Relaxed structures: BaV2F6

In BaV2F6, every V atom was replaced by Nb or Ta. Each began in the structure of BaV2F6, and the atoms and the lattice relaxed within its symmetry.

BaV2F6 (P-31m), spin-polarized, not the ground state, relaxed in WC (GPAW):
{"group": "P-31m", "cell": {"a": 5.538, "c": 5.45}, "sites": [["Ba", "1a", 0, 0, 0], ["F", "6k", 0, 0.3641, 0.2993], ["V", "2d", "1/3", "2/3", 0.5]]}

BaV2F6 (P-31m), spin-polarized, not the ground state, relaxed in r2SCAN+D3(BJ)-ATM (our DFT code):
{"group": "P-31m", "cell": {"a": 5.51, "c": 5.504}, "sites": [["Ba", "1a", 0, 0, 0], ["F", "6k", 0, 0.3665, 0.2965], ["V", "2d", "1/3", "2/3", 0.5]]}

BaV2F6 (P-31m), spin-polarized, not the ground state, relaxed in TM (VASP):
{"group": "P-31m", "cell": {"a": 5.542, "c": 5.459}, "sites": [["Ba", "1a", 0, 0, 0], ["F", "6k", 0, 0.3649, 0.2957], ["V", "2d", "1/3", "2/3", 0.5]]}

BaV2F6 (P-31m), spin-polarized, not the ground state, relaxed in M06-SX (VASP):
{"group": "P-31m", "cell": {"a": 5.532, "c": 5.561}, "sites": [["Ba", "1a", 0, 0, 0], ["F", "6k", 0, 0.3665, 0.2951], ["V", "2d", "1/3", "2/3", 0.5]]}

BaTa2F6 (P-31m), relaxed in PBEsol (our DFT code):
{"group": "P-31m", "cell": {"a": 4.742, "c": 6.791}, "sites": [["Ba", "1a", 0, 0, 0], ["F", "6k", 0, 0.3866, 0.2613], ["Ta", "2d", "1/3", "2/3", 0.5]]}

BaTa2F6 (P-31m), relaxed in WC (GPAW):
{"group": "P-31m", "cell": {"a": 4.751, "c": 6.808}, "sites": [["Ba", "1a", 0, 0, 0], ["F", "6k", 0, 0.3876, 0.2616], ["Ta", "2d", "1/3", "2/3", 0.5]]}

BaTa2F6 (P-31m), relaxed in r2SCAN+D3(BJ)-ATM (our DFT code):
{"group": "P-31m", "cell": {"a": 4.734, "c": 6.872}, "sites": [["Ba", "1a", 0, 0, 0], ["F", "6k", 0, 0.3837, 0.2631], ["Ta", "2d", "1/3", "2/3", 0.5]]}

BaTa2F6 (P-31m), relaxed in TM (VASP):
{"group": "P-31m", "cell": {"a": 4.745, "c": 6.854}, "sites": [["Ba", "1a", 0, 0, 0], ["F", "6k", 0, 0.3865, 0.2611], ["Ta", "2d", "1/3", "2/3", 0.5]]}

BaTa2F6 (P-31m), relaxed in M06-SX (VASP):
{"group": "P-31m", "cell": {"a": 4.734, "c": 6.95}, "sites": [["Ba", "1a", 0, 0, 0], ["F", "6k", 0, 0.3823, 0.2646], ["Ta", "2d", "1/3", "2/3", 0.5]]}

BaTa2F6 (P-31m), held on the lattice of BaV2F6, relaxed in r2SCAN (our DFT code):
{"group": "P-31m", "cell": {"a": 5.523, "c": 5.525}, "sites": [["Ba", "1a", 0, 0, 0], ["F", "6k", 0, 0.4353, 0.2225], ["Ta", "2d", "1/3", "2/3", 0.5]]}

BaTa2F6 (P-31m), held on the lattice of BaV2F6, relaxed in PBEsol (our DFT code):
{"group": "P-31m", "cell": {"a": 5.523, "c": 5.407}, "sites": [["Ba", "1a", 0, 0, 0], ["F", "6k", 0, 0.4271, 0.2213], ["Ta", "2d", "1/3", "2/3", 0.5]]}
